Relaxed structures: BaAg2Te2

In BaAg2Te2, every Ag atom was replaced by Li, Cu or Au. Each began in the structure of BaAg2Te2, and the atoms and the lattice relaxed within its symmetry.

BaAg2Te2 (I4/mmm), relaxed in HSE06 (VASP):
{"group": "I4/mmm", "cell": {"a": 4.43, "c": 15.021}, "sites": [["Ag", "4d", 0, 0.5, 0.25], ["Ba", "2a", 0, 0, 0], ["Te", "4e", 0, 0, 0.3751]]}

BaAg2Te2 (I4/mmm), relaxed in PBEsol (VASP):
{"group": "I4/mmm", "cell": {"a": 4.349, "c": 14.699}, "sites": [["Ag", "4d", 0, 0.5, 0.25], ["Ba", "2a", 0, 0, 0], ["Te", "4e", 0, 0, 0.376]]}

BaAg2Te2 (I4/mmm), relaxed in LDA (GPAW):
{"group": "I4/mmm", "cell": {"a": 4.302, "c": 14.523}, "sites": [["Ag", "4d", 0, 0.5, 0.25], ["Ba", "2a", 0, 0, 0], ["Te", "4e", 0, 0, 0.3754]]}

BaAg2Te2 (I4/mmm), relaxed in revTPSS (VASP):
{"group": "I4/mmm", "cell": {"a": 4.364, "c": 14.916}, "sites": [["Ag", "4d", 0, 0.5, 0.25], ["Ba", "2a", 0, 0, 0], ["Te", "4e", 0, 0, 0.3757]]}

BaAg2Te2 (I4/mmm), relaxed in TM (VASP):
{"group": "I4/mmm", "cell": {"a": 4.348, "c": 14.863}, "sites": [["Ag", "4d", 0, 0.5, 0.25], ["Ba", "2a", 0, 0, 0], ["Te", "4e", 0, 0, 0.376]]}

BaLi2Te2 (I4/mmm), relaxed in PBEsol (VASP) (doubtful: two programs disagree under PBEsol):
{"group": "I4/mmm", "cell": {"a": 4.354, "c": 14.462}, "sites": [["Ba", "2a", 0, 0, 0], ["Li", "4d", 0, 0.5, 0.25], ["Te", "4e", 0, 0, 0.3673]]}

BaLi2Te2 (I4/mmm), relaxed in LDA (GPAW):
{"group": "I4/mmm", "cell": {"a": 4.312, "c": 14.304}, "sites": [["Ba", "2a", 0, 0, 0], ["Li", "4d", 0, 0.5, 0.25], ["Te", "4e", 0, 0, 0.3669]]}

BaLi2Te2 (I4/mmm), relaxed in revTPSS (VASP):
{"group": "I4/mmm", "cell": {"a": 4.409, "c": 14.617}, "sites": [["Ba", "2a", 0, 0, 0], ["Li", "4d", 0, 0.5, 0.25], ["Te", "4e", 0, 0, 0.3664]]}

BaLi2Te2 (I4/mmm), relaxed in TM (VASP):
{"group": "I4/mmm", "cell": {"a": 4.373, "c": 14.472}, "sites": [["Ba", "2a", 0, 0, 0], ["Li", "4d", 0, 0.5, 0.25], ["Te", "4e", 0, 0, 0.3658]]}

BaCu2Te2 (I4/mmm), relaxed in PBEsol (VASP):
{"group": "I4/mmm", "cell": {"a": 4.218, "c": 13.862}, "sites": [["Ba", "2a", 0, 0, 0], ["Cu", "4d", 0, 0.5, 0.25], ["Te", "4e", 0, 0, 0.3635]]}

BaCu2Te2 (I4/mmm), relaxed in r2SCAN (VASP):
{"group": "I4/mmm", "cell": {"a": 4.28, "c": 14.142}, "sites": [["Ba", "2a", 0, 0, 0], ["Cu", "4d", 0, 0.5, 0.25], ["Te", "4e", 0, 0, 0.3617]]}

BaCu2Te2 (I4/mmm), relaxed in LDA (GPAW):
{"group": "I4/mmm", "cell": {"a": 4.173, "c": 13.71}, "sites": [["Ba", "2a", 0, 0, 0], ["Cu", "4d", 0, 0.5, 0.25], ["Te", "4e", 0, 0, 0.3627]]}

BaCu2Te2 (I4/mmm), relaxed in revTPSS (VASP):
{"group": "I4/mmm", "cell": {"a": 4.226, "c": 13.995}, "sites": [["Ba", "2a", 0, 0, 0], ["Cu", "4d", 0, 0.5, 0.25], ["Te", "4e", 0, 0, 0.3633]]}

BaCu2Te2 (I4/mmm), relaxed in TM (VASP):
{"group": "I4/mmm", "cell": {"a": 4.214, "c": 13.922}, "sites": [["Ba", "2a", 0, 0, 0], ["Cu", "4d", 0, 0.5, 0.25], ["Te", "4e", 0, 0, 0.3632]]}

BaAu2Te2 (I4/mmm), unstable to distortion according to a learned potential, relaxed in PBEsol (VASP):
{"group": "I4/mmm", "cell": {"a": 4.35, "c": 14.371}, "sites": [["Au", "4d", 0, 0.5, 0.25], ["Ba", "2a", 0, 0, 0], ["Te", "4e", 0, 0, 0.3781]]}

BaAu2Te2 (I4/mmm), unstable to distortion according to a learned potential, relaxed in r2SCAN (VASP):
{"group": "I4/mmm", "cell": {"a": 4.405, "c": 14.762}, "sites": [["Au", "4d", 0, 0.5, 0.25], ["Ba", "2a", 0, 0, 0], ["Te", "4e", 0, 0, 0.3761]]}

BaAu2Te2 (I4/mmm), unstable to distortion according to a learned potential, relaxed in LDA (GPAW):
{"group": "I4/mmm", "cell": {"a": 4.32, "c": 14.222}, "sites": [["Au", "4d", 0, 0.5, 0.25], ["Ba", "2a", 0, 0, 0], ["Te", "4e", 0, 0, 0.3782]]}

BaAu2Te2 (I4/mmm), unstable to distortion according to a learned potential, relaxed in revTPSS (VASP):
{"group": "I4/mmm", "cell": {"a": 4.353, "c": 14.589}, "sites": [["Au", "4d", 0, 0.5, 0.25], ["Ba", "2a", 0, 0, 0], ["Te", "4e", 0, 0, 0.3776]]}

BaAu2Te2 (I4/mmm), unstable to distortion according to a learned potential, relaxed in TM (VASP):
{"group": "I4/mmm", "cell": {"a": 4.343, "c": 14.541}, "sites": [["Au", "4d", 0, 0.5, 0.25], ["Ba", "2a", 0, 0, 0], ["Te", "4e", 0, 0, 0.3778]]}
